Relaxed structures: RuCu2O5

Biaxial strain was applied to RuCu2O5 in the (001) plane. Positive strain is tensile. Indices refer to the conventional cell of the ordered crystal (Cm). On the tetragonal axes of the simpler crystal in which Cu and Ru aren't told apart, (001) is of the type {001}. The atoms and the rest of the lattice relaxed, so that the only stress is the imposed one.

RuCu2O5 (I4mm), -0.8% biaxial strain in the (001) plane, relaxed in rev-vdW-DF2 (VASP):
{"group": "Cm", "cell": {"a": 7.609, "b": 7.61, "c": 5.959, "beta": 129.65}, "sites": [["Cu", "4b", 0.4426, 0.25, 0.9821], ["O", "2a", 0.4442, 0.5, 0.0308], ["O", "2a", 0.4838, 0.5, 0.5659], ["O", "2a", 0.4891, 0, 0.0296], ["O", "4b", 0.2166, 0.2728, 0.0302], ["Ru", "2a", 0.3019, 0.5, 0.2011]]}

RuCu2O5 (I4mm), -1.6% biaxial strain in the (001) plane, relaxed in rev-vdW-DF2 (VASP):
{"group": "Cm", "cell": {"a": 7.548, "b": 7.549, "c": 5.972, "beta": 129.05}, "sites": [["Cu", "4b", 0.0387, 0.2501, 0.9795], ["O", "2a", 0.0433, 0.5, 0.0324], ["O", "2a", 0.0793, 0.5, 0.564], ["O", "2a", 0.0858, 0, 0.0307], ["O", "4b", 0.3146, 0.2283, 0.0315], ["Ru", "2a", 0.3998, 0, 0.2029]]}

RuCu2O5 (I4mm), -2.4% biaxial strain in the (001) plane, relaxed in rev-vdW-DF2 (VASP) (doubtful):
{"group": "Cm", "cell": {"a": 7.486, "b": 7.488, "c": 5.992, "beta": 128.55}, "sites": [["Cu", "4b", 0.037, 0.25, 0.9765], ["O", "2a", 0.0445, 0.5, 0.0329], ["O", "2a", 0.0793, 0.5, 0.5625], ["O", "2a", 0.0857, 0, 0.0329], ["O", "4b", 0.3151, 0.2294, 0.033], ["Ru", "2a", 0.4009, 0, 0.2048]]}
